CsRbAu2Se2 (Amm2)

The starting structure is that of CsAuSe (Cmcm), with half of the Cs replaced by Rb in one ordered arrangement.

We optimised the atoms and lattice with plane-wave PBE in VASP, keeping the symmetry. We then ran the hybrid HSE06@PBE (GPAW) on the result.

Computing times, on virtual CPUs of a shared server
Method | k-points | One run
PBE (VASP) | 3×5×5 | not given
HSE06@PBE (GPAW) | 2×3×3 | 77 s on 2 CPUs
One run is the wall time to compute the 6-atom cell from scratch, at fixed geometry with those k-points, plus any analysis of its bands, orbitals and charges, which differs between methods.

The HSE06@PBE k-mesh misses a band edge, which was reached by a step of 0.08 eV along the PBE bands. In PBE, the conduction edge lies off the points of symmetry and was only roughly located, which at times puts the electron mass 10% or more off.

The crystal is orthorhombic (Amm2). Its primitive cell in fractional coordinates:
a, b, c = 7.278, 5.628, 5.628 Å; α, β, γ = 79.11°, 90°, 90°
Se 0 0.1858 0.1858
Se 0.5 0.8069 0.8069
Rb 0 0.6446 0.6446
Cs 0.5 0.3689 0.3689
Au 0.2503 0.9969 0.9969
Au 0.7497 0.9969 0.9969

At 0 K, PBE finds a vibration that is very soft or unstable.

Property | Method and value
Band gap (eV) | PBE gives 1.66, HSE06@PBE gives 2.53
Formation energy (eV/atom) | PBE gives −0.776
Volume per atom (Å³) | PBE gives 37.73
Harmonic-mean electron mass (m_e) | PBE gives 0.525
Harmonic-mean hole mass (m_e) | PBE gives 0.86
Mean electronic permittivity | PBE gives 4.34
Highest TO phonon at Γ (cm⁻¹) | PBE gives 221

In PBE the gap is indirect; the valence edge is mainly Se p and Au d. The machine-learned potential MACE-MPA-0 has no result, as it relaxes the parent to another structure.